Relaxed structures: Mg5ZnO6

The outermost plane of Mg on both faces of a (100) film of Mg5ZnO6 was replaced by Cu, Cd or Sn. The film has 24 atoms in its cell. They relaxed, at the in-plane lattice that an earlier step gave it.

A (100) film of Mg5ZnO6, about 13 Å thick, relaxed in PBEsol (VASP):
24
Lattice="2.989 0 0 0 5.9698 0 0 0 23.5911" pbc="T T F"
O 1.494 1.491 6.508
O 1.494 4.476 6.466
Mg 0 2.983 6.556
Mg 0 5.969 6.556
O 0 0.031 8.635
Mg 1.494 1.492 8.632
O 0 2.951 8.637
Zn 1.494 4.474 8.614
O 1.494 1.49 10.738
Mg 0 2.987 10.741
Mg 0 5.963 10.728
O 1.494 4.475 10.76
Mg 1.494 1.486 12.85
O 0 5.968 12.832
O 0 2.982 12.853
Mg 1.494 4.48 12.863
O 1.494 1.522 14.954
Mg 0 2.981 14.959
O 1.494 4.442 14.956
Zn 0 5.969 14.977
Mg 1.494 1.49 17.035
Mg 1.494 4.474 17.035
O 0 2.982 17.083
O 0 5.967 17.125

A (100) film of Mg5ZnO6, about 13 Å thick, relaxed in WC (SIESTA):
24
Lattice="2.989 0 0 0 5.9698 0 0 0 23.5911" pbc="T T F"
O 1.494 4.476 6.422
O 1.494 1.491 6.465
Mg 0 2.986 6.509
Mg 0 5.966 6.509
O 0 0.02 8.606
Mg 1.494 1.492 8.601
O 0 2.962 8.608
Zn 1.494 4.474 8.589
O 1.494 1.49 10.724
Mg 0 2.989 10.73
O 1.494 4.475 10.748
Mg 0 5.961 10.716
O 0 5.968 12.843
Mg 1.494 1.484 12.861
O 0 2.982 12.867
Mg 1.494 4.482 12.875
O 1.494 1.51 14.983
Mg 0 2.981 14.991
O 1.494 4.453 14.985
Zn 0 5.969 15.002
Mg 1.494 1.487 17.083
O 0 2.982 17.126
Mg 1.494 4.477 17.083
O 0 5.967 17.169

A (100) film of Mg5ZnO6, about 13 Å thick, with Cu for the outermost Mg, relaxed in PBEsol (VASP):
24
Lattice="2.989 0 0 0 5.9698 0 0 0 23.6729" pbc="T T F"
Cu 0 0 6.503
O 1.494 1.493 6.518
Cu 0 2.981 6.501
O 1.494 4.474 6.504
Mg 1.494 1.493 8.636
Zn 1.494 4.473 8.643
O 0 0.028 8.677
O 0 2.954 8.681
O 1.494 1.491 10.772
Mg 0 2.986 10.784
O 1.494 4.474 10.802
Mg 0 5.964 10.771
Mg 1.494 1.487 12.889
O 0 2.982 12.901
Mg 1.494 4.479 12.902
O 0 5.969 12.87
Zn 0 0 15.03
O 1.494 1.519 14.992
Mg 0 2.98 15.037
O 1.494 4.445 14.996
Cu 1.494 1.492 17.172
O 0 2.98 17.155
Cu 1.494 4.472 17.169
O 0 5.969 17.169

A (100) film of Mg5ZnO6, about 13 Å thick, with Cu for the outermost Mg, relaxed in WC (SIESTA):
24
Lattice="2.989 0 0 0 5.9698 0 0 0 23.6729" pbc="T T F"
O 1.494 1.493 6.489
Cu 0 2.984 6.477
O 1.494 4.475 6.484
Cu 0 5.968 6.478
O 0 0.018 8.648
Mg 1.494 1.492 8.601
Zn 1.494 4.474 8.614
O 0 2.964 8.651
O 1.494 1.491 10.759
Mg 0 2.987 10.771
O 1.494 4.474 10.789
Mg 0 5.962 10.758
Mg 1.494 1.485 12.902
O 0 2.982 12.913
Mg 1.494 4.48 12.915
O 0 5.968 12.884
O 1.494 1.508 15.022
O 1.494 4.455 15.025
Mg 0 2.98 15.072
Zn 0 5.969 15.059
Cu 1.494 1.488 17.195
O 0 2.98 17.184
Cu 1.494 4.474 17.195
O 0 5.968 17.189

A (100) film of Mg5ZnO6, about 13 Å thick, with Cd for the outermost Mg, relaxed in PBEsol (VASP):
24
Lattice="2.989 0 0 0 5.9698 0 0 0 23.6729" pbc="T T F"
O 1.494 4.475 5.458
Cd 0 3.028 6.087
Cd 0 5.922 6.084
O 1.494 1.489 6.534
Mg 1.494 1.493 8.568
O 0 3.014 8.657
Zn 1.494 4.472 8.744
O 0 5.937 8.661
O 1.494 1.496 10.748
Mg 0 0.004 10.765
Mg 0 2.976 10.78
O 1.494 4.468 10.832
O 0 0.005 12.841
Mg 1.494 1.497 12.893
O 0 2.977 12.924
Mg 1.494 4.468 12.908
Zn 0 0.001 14.929
O 1.494 1.459 15.016
O 1.494 4.505 15.012
Mg 0 2.98 15.104
O 0 2.983 17.139
Cd 1.494 1.445 17.586
Cd 1.494 4.52 17.589
O 0 5.968 18.215

A (100) film of Mg5ZnO6, about 13 Å thick, with Cd for the outermost Mg, relaxed in WC (SIESTA):
24
Lattice="2.989 0 0 0 5.9698 0 0 0 23.6729" pbc="T T F"
O 1.494 4.477 5.442
Cd 0 3.03 6.077
Cd 0 5.921 6.083
O 1.494 1.492 6.51
Mg 1.494 1.493 8.544
O 0 3.021 8.63
O 0 5.929 8.629
Zn 1.494 4.472 8.713
O 1.494 1.495 10.738
Mg 0 0 10.751
Mg 0 2.979 10.768
O 1.494 4.469 10.816
O 0 0.003 12.857
Mg 1.494 1.494 12.905
O 0 2.978 12.935
Mg 1.494 4.473 12.922
Zn 0 0.001 14.959
O 1.494 1.452 15.043
O 1.494 4.513 15.044
Mg 0 2.98 15.129
O 0 2.981 17.163
Cd 1.494 1.443 17.596
Cd 1.494 4.522 17.589
O 0 5.966 18.231

A (100) film of Mg5ZnO6, about 13 Å thick, with Sn for the outermost Mg, relaxed in PBEsol (VASP):
24
Lattice="2.989 0 0 0 5.9698 0 0 0 23.6729" pbc="T T F"
Sn 0 5.968 5.494
Sn 0 2.978 6.126
O 1.494 1.268 6.583
O 1.494 4.642 6.581
O 0 2.931 8.378
Mg 1.494 1.397 8.616
Zn 1.494 4.568 8.636
O 0 0.003 8.8
Mg 0 0.004 10.784
O 1.494 1.533 10.752
Mg 0 2.978 10.778
O 1.494 4.434 10.81
O 0 0.039 12.863
Mg 1.494 1.495 12.895
O 0 2.94 12.921
Mg 1.494 4.469 12.888
O 1.494 4.47 14.873
Zn 0 5.875 15.037
Mg 0 3.076 15.057
O 1.494 1.541 15.295
O 0 3.204 17.09
O 0 5.801 17.092
Sn 1.494 1.495 17.547
Sn 1.494 4.474 18.179

A (100) film of Mg5ZnO6, about 13 Å thick, with Sn for the outermost Mg, relaxed in WC (SIESTA):
24
Lattice="2.989 0 0 0 5.9698 0 0 0 23.6729" pbc="T T F"
Sn 0 5.955 5.438
Sn 0 2.973 6.073
O 1.494 1.277 6.547
O 1.494 4.648 6.557
O 0 2.942 8.36
Mg 1.494 1.396 8.593
Zn 1.494 4.561 8.615
O 0 5.962 8.773
O 1.494 1.529 10.742
Mg 0 0 10.77
Mg 0 2.98 10.765
O 1.494 4.437 10.798
O 0 0.036 12.875
Mg 1.494 1.493 12.908
O 0 2.944 12.931
Mg 1.494 4.473 12.903
O 1.494 4.48 14.899
Mg 0 3.077 15.08
Zn 0 5.882 15.057
O 1.494 1.531 15.313
O 0 3.195 17.126
O 0 5.795 17.116
Sn 1.494 1.499 17.599
Sn 1.494 4.487 18.235
